Crystal record: Sr2ZrPbO6 (Amm2)

Sr2ZrPbO6 was derived from Sr2HfTiO6 (Amm2; itself made from BaTiO3 by substitution) by replacing Hf by Zr, then replacing Ti by Pb.

The DFT code relaxed the cell in PBEsol, with the DFT code's soft PAW datasets, plane waves to 420 eV, Gaussian smearing of 0.1 eV. That geometry also served for the hybrid PBEsol0. A copy was also relaxed with the machine-learned potential MACE-MPA-0.

Computing times, on virtual CPUs of a shared Intel Xeon (Granite Rapids) server
Method | k-points | One run
PBEsol | 4×8×8 | 37 s on 1 CPU
r2SCAN | 4×8×8 | 2.8 min on 1 CPU
PBEsol0 | 2×4×4 | 4.3 min on 1 CPU
MACE-MPA-0 | n/a | under 1 s on 1 CPU
One run is the wall time to compute the 10-atom cell from scratch, at fixed geometry with those k-points, plus any analysis of its bands, orbitals and charges, which differs between methods.

A machine-learned potential finds that this structure, once disturbed, distorts and gains at least 79 meV per atom. Spin-orbit coupling is left out of the properties listed below, though the crystal holds Pb.

Property | PBEsol | PBEsol0 | MACE-MPA-0
Band gap (eV) | 0.91 | 2.65 | n/a
Formation energy (eV/atom) | −2.503 | n/a | −2.568
Volume per atom (Å³) | 14.70 | n/a | 15.45
Harmonic-mean electron mass (m_e) | 0.274 | n/a | n/a
Highest TO phonon at Γ (cm⁻¹) | 731 | n/a | 687

In PBEsol the gap is indirect; the valence edge is mainly O p; the conduction edge is mainly Pb s and O p.

At 0 K, PBEsol finds a vibration that is very soft or unstable.

{"space_group": "Amm2 (No. 38)", "abc_angstrom": [8.329, 5.91, 5.972], "angles": [90, 90, 90], "sites": [["O", "4d", 0, 0.2231, 0.2152], ["O", "4c", 0.2558, 0, 0.4794], ["O", "4e", 0.5, 0.2391, 0.2342], ["Pb", "2a", 0, 0, 0.5003], ["Sr", "4c", 0.2545, 0, 0.046], ["Zr", "2b", 0.5, 0, 0.5098]]}

Sr has 5 O at 2.59 to 2.73 Å; Zr has 6 O at 2.04 to 2.17 Å; Pb has 6 O at 2.08 to 2.15 Å.